Relaxed structures: Co3NiSi8

One point defect at a time was put into Co3NiSi8: Si vacancy (next to 4 Co); Co vacancy (site 1 of 2). The perfect cell has 24 atoms. Its lattice was held, and the atoms relaxed.

A neutral Si vacancy (next to 4 Co) in Co3NiSi8 (Pmmm), 24-atom cell, relaxed in PBE (VASP):
{"group": "Fmm2", "cell": {"a": 7.588, "b": 15.155, "c": 10.764}, "sites": [["Co", "8c", 0, 0.1185, 0.2526], ["Co", "8c", 0, 0.1298, 0.7494], ["Co", "8d", 0.2444, 0, 0.4929], ["Ni", "8b", 0.25, 0.25, 0.0053], ["Si", "4a", 0, 0, 0.1151], ["Si", "4a", 0, 0, 0.6266], ["Si", "4a", 0, 0, 0.8696], ["Si", "8c", 0, 0.2441, 0.1314], ["Si", "8c", 0, 0.2476, 0.3754], ["Si", "16e", 0.2481, 0.1249, 0.8738], ["Si", "16e", 0.2494, 0.121, 0.6262]]}

A neutral Co vacancy (site 1 of 2) in Co3NiSi8 (Pmmm), 24-atom cell, relaxed in PBE (VASP):
{"group": "Fmm2", "cell": {"a": 7.588, "b": 10.764, "c": 15.155}, "sites": [["Co", "4a", 0, 0, 0.1166], ["Co", "4a", 0, 0, 0.3763], ["Co", "4a", 0, 0, 0.6304], ["Co", "8b", 0.25, 0.25, 0.2533], ["Ni", "8b", 0.25, 0.25, 0.4983], ["Si", "8c", 0, 0.1222, 0.503], ["Si", "8c", 0, 0.1229, 0.9929], ["Si", "8c", 0, 0.1229, 0.248], ["Si", "8c", 0, 0.1255, 0.7529], ["Si", "16e", 0.2415, 0.1176, 0.8738], ["Si", "16e", 0.2498, 0.1254, 0.1272]]}
